Computed properties of V2Ta3Mo2C7 (R3m)

V2Ta3Mo2C7 was built from V2Ta3Nb2C7 (R3m; itself made from TaC by substitution) by replacing Nb by Mo.

VASP relaxed the cell in r2SCAN, with PBE PAW potentials (C, V_sv, Mo_sv, Ta_pv), a 520 eV cutoff, Gaussian smearing of 0.1 eV. A copy was also relaxed with the machine-learned potential SevenNet-l3i5.

Computing times, on virtual CPUs of a shared Intel Xeon server
Method | k-points | One run
r2SCAN (VASP) | 11×11×11 | not given
SevenNet-l3i5 | n/a | 1 s on 1 CPU
PBEsol+DMFT (w2dynamics) | 12×12×12 | 26 min on 16 CPUs
One run is the wall time to compute the 14-atom cell from scratch, at fixed geometry with those k-points, plus any analysis of its bands, orbitals and charges, which differs between methods. DMFT's k-points and times are for primitive cells, which can have fewer atoms, and one run covers its bands and all the iterations of its loop.

The formation energy's elemental references include diamond-cubic C. The density of states is a broadened average over interpolated bands, and can be 20% or more from the value at the Fermi level itself.

The crystal is trigonal (R3m). Its primitive cell in extended XYZ format, in Å:
14
Lattice="0 -1.5434 2.6732 0 -1.5434 -2.6732 17.5479 1.5434 -0.8911" pbc="T T T"
C 16.195 0 -1.782
C 13.672 -1.543 -0.891
C 11.343 0 0
C 8.763 -1.543 0.891
C 6.417 -1.543 -0.891
C 3.805 0 0
C 1.198 -1.543 0.891
V 12.564 0 -1.782
V 7.589 0 0
Mo 17.509 -1.543 -0.891
Mo 14.889 0 0
Ta 10.038 -1.543 -0.891
Ta 5.139 -1.543 0.891
Ta 2.487 -1.543 -0.891

Property | Method and value
Formation energy (eV/atom) | r2SCAN gives −0.428, SevenNet-l3i5 gives −0.374
Volume per atom (Å³) | r2SCAN gives 10.34, SevenNet-l3i5 gives 10.42
Density of states within 0.4 eV of E_F (states/eV per atom) | r2SCAN gives 0.48

It has no band gap in r2SCAN, and the states at the Fermi level are mainly V d, Mo d and Ta d. Dynamical mean-field theory (PBEsol+DMFT in w2dynamics; U = 3.2 eV and J = 0.53 eV on Mo d; U = 4.9 eV and J = 0.64 eV on V d) describes the paramagnet at 600 K. Such results depend on U and J. The paramagnet is a Fermi liquid. It has a mass enhancement of 1.1 and no large unscreened d moment.

At 0 K, SevenNet-l3i5 finds it unstable, with imaginary vibration at the zone centre (down to 42i cm⁻¹).